Relaxed structures: TaNbO5

Biaxial strain was applied to TaNbO5 in the (001) plane. Positive strain is tensile. Indices refer to the conventional cell of the ordered crystal (Pm). The atoms and the rest of the lattice relaxed, so that the only stress is the imposed one.

TaNbO5 (Pm), +0.8% biaxial strain in the (001) plane, relaxed in r2SCAN (VASP):
{"group": "Pm", "cell": {"a": 3.874, "b": 3.887, "c": 6.776, "beta": 106.39}, "sites": [["Nb", "1a", 0.6424, 0, 0.7879], ["O", "1a", 0.1868, 0, 0.8702], ["O", "1a", 0.4962, 0, 0.5002], ["O", "1a", 0.8158, 0, 0.133], ["O", "1b", 0.3513, 0.5, 0.2038], ["O", "1b", 0.6575, 0.5, 0.802], ["Ta", "1a", 0.3499, 0, 0.2029]]}

TaNbO5 (Pm), +0.8% biaxial strain in the (001) plane, relaxed in LDA (SIESTA):
{"group": "Pm", "cell": {"a": 3.844, "b": 3.864, "c": 6.715, "beta": 106.52}, "sites": [["Nb", "1a", 0.6447, 0, 0.7905], ["O", "1a", 0.1862, 0, 0.8712], ["O", "1a", 0.4974, 0, 0.4989], ["O", "1a", 0.8158, 0, 0.1326], ["O", "1b", 0.3495, 0.5, 0.2], ["O", "1b", 0.6556, 0.5, 0.804], ["Ta", "1a", 0.3507, 0, 0.2029]]}

TaNbO5 (Pm), +1.6% biaxial strain in the (001) plane, relaxed in r2SCAN (VASP):
{"group": "Pm", "cell": {"a": 3.905, "b": 3.917, "c": 6.754, "beta": 106.69}, "sites": [["Nb", "1a", 0.6445, 0, 0.7895], ["O", "1a", 0.1855, 0, 0.8695], ["O", "1a", 0.4994, 0, 0.5004], ["O", "1a", 0.8168, 0, 0.1344], ["O", "1b", 0.3505, 0.5, 0.2025], ["O", "1b", 0.6529, 0.5, 0.8017], ["Ta", "1a", 0.3504, 0, 0.202]]}

TaNbO5 (Pm), +1.6% biaxial strain in the (001) plane, relaxed in LDA (SIESTA):
{"group": "Pm", "cell": {"a": 3.874, "b": 3.895, "c": 6.694, "beta": 106.79}, "sites": [["Nb", "1a", 0.6463, 0, 0.792], ["O", "1a", 0.1852, 0, 0.8702], ["O", "1a", 0.4997, 0, 0.4991], ["O", "1a", 0.8169, 0, 0.1341], ["O", "1b", 0.3494, 0.5, 0.1993], ["O", "1b", 0.6518, 0.5, 0.8036], ["Ta", "1a", 0.3508, 0, 0.2018]]}

TaNbO5 (Pm), +2.4% biaxial strain in the (001) plane, relaxed in r2SCAN (VASP):
{"group": "Pm", "cell": {"a": 3.936, "b": 3.948, "c": 6.731, "beta": 106.91}, "sites": [["Nb", "1a", 0.6456, 0, 0.7909], ["O", "1a", 0.185, 0, 0.8688], ["O", "1a", 0.5001, 0, 0.5006], ["O", "1a", 0.8174, 0, 0.1355], ["O", "1b", 0.3501, 0.5, 0.2015], ["O", "1b", 0.6518, 0.5, 0.8016], ["Ta", "1a", 0.3501, 0, 0.201]]}

TaNbO5 (Pm), +2.4% biaxial strain in the (001) plane, relaxed in LDA (SIESTA):
{"group": "Pm", "cell": {"a": 3.905, "b": 3.926, "c": 6.668, "beta": 106.97}, "sites": [["Nb", "1a", 0.6472, 0, 0.7937], ["O", "1a", 0.1848, 0, 0.8691], ["O", "1a", 0.4995, 0, 0.4993], ["O", "1a", 0.8175, 0, 0.1354], ["O", "1b", 0.3486, 0.5, 0.1982], ["O", "1b", 0.6523, 0.5, 0.8033], ["Ta", "1a", 0.3501, 0, 0.2009]]}

TaNbO5 (Pm), +2.4% biaxial strain in the (001) plane, other dimensions held, relaxed in r2SCAN (VASP):
{"group": "Pm", "cell": {"a": 3.936, "b": 3.948, "c": 6.814, "beta": 106.42}, "sites": [["Nb", "1a", 0.6437, 0, 0.7885], ["O", "1a", 0.1879, 0, 0.8713], ["O", "1a", 0.4986, 0, 0.5007], ["O", "1a", 0.8159, 0, 0.134], ["O", "1b", 0.3495, 0.5, 0.2036], ["O", "1b", 0.6548, 0.5, 0.7997], ["Ta", "1a", 0.3496, 0, 0.2021]]}

TaNbO5 (Pm), +2.4% biaxial strain in the (001) plane, other dimensions held, relaxed in LDA (SIESTA):
{"group": "Pm", "cell": {"a": 3.905, "b": 3.926, "c": 6.743, "beta": 106.32}, "sites": [["Nb", "1a", 0.6468, 0, 0.7915], ["O", "1a", 0.1883, 0, 0.872], ["O", "1a", 0.4981, 0, 0.4993], ["O", "1a", 0.8147, 0, 0.1333], ["O", "1b", 0.3464, 0.5, 0.2005], ["O", "1b", 0.6568, 0.5, 0.8012], ["Ta", "1a", 0.3489, 0, 0.2023]]}
